Relaxed structures: Ba3SrTa2O9

Biaxial strain was applied to Ba3SrTa2O9 in the (0001) plane. Positive strain is tensile. The atoms and the rest of the lattice relaxed, so that the only stress is the imposed one.

Ba3SrTa2O9 (P-3m1), relaxed in LDA (VASP):
{"group": "P-3m1", "cell": {"a": 5.873, "c": 7.522}, "sites": [["Ba", "1a", 0, 0, 0], ["Ba", "2d", "1/3", "2/3", 0.6921], ["O", "3e", 0, 0.5, 0], ["O", "6i", 0.1757, 0.3515, 0.2986], ["Sr", "1b", 0, 0, 0.5], ["Ta", "2d", "1/3", "2/3", 0.1636]]}

Ba3SrTa2O9 (P-3m1), -1.5% biaxial strain in the (0001) plane, relaxed in LDA (VASP):
{"group": "P-3m1", "cell": {"a": 5.785, "c": 7.69}, "sites": [["Ba", "1a", 0, 0, 0], ["Ba", "2d", "1/3", "2/3", 0.7029], ["O", "3e", 0, 0.5, 0], ["O", "6i", 0.1732, 0.3464, 0.2941], ["Sr", "1b", 0, 0, 0.5], ["Ta", "2d", "1/3", "2/3", 0.1635]]}

Ba3SrTa2O9 (P-3m1), -3% biaxial strain in the (0001) plane, relaxed in LDA (VASP):
{"group": "P-3m1", "cell": {"a": 5.697, "c": 7.841}, "sites": [["Ba", "1a", 0, 0, 0], ["Ba", "2d", "1/3", "2/3", 0.7096], ["O", "3e", 0, 0.5, 0], ["O", "6i", 0.1711, 0.3422, 0.2908], ["Sr", "1b", 0, 0, 0.5], ["Ta", "2d", "1/3", "2/3", 0.1629]]}

Ba3SrTa2O9 (P-3m1), -4.5% biaxial strain in the (0001) plane, relaxed in LDA (VASP):
{"group": "P-3m1", "cell": {"a": 5.609, "c": 7.979}, "sites": [["Ba", "1a", 0, 0, 0], ["Ba", "2d", "1/3", "2/3", 0.7137], ["O", "3e", 0, 0.5, 0], ["O", "6i", 0.1693, 0.3385, 0.2885], ["Sr", "1b", 0, 0, 0.5], ["Ta", "2d", "1/3", "2/3", 0.1622]]}

Ba3SrTa2O9 (P-3m1), -4.5% biaxial strain in the (0001) plane, other dimensions held, relaxed in LDA (VASP):
{"group": "P-3m1", "cell": {"a": 5.609, "c": 7.521}, "sites": [["Ba", "1a", 0, 0, 0], ["Ba", "2d", "1/3", "2/3", 0.6823], ["O", "3e", 0, 0.5, 0], ["O", "6i", 0.1717, 0.3435, 0.2982], ["Sr", "1b", 0, 0, 0.5], ["Ta", "2d", "1/3", "2/3", 0.1614]]}
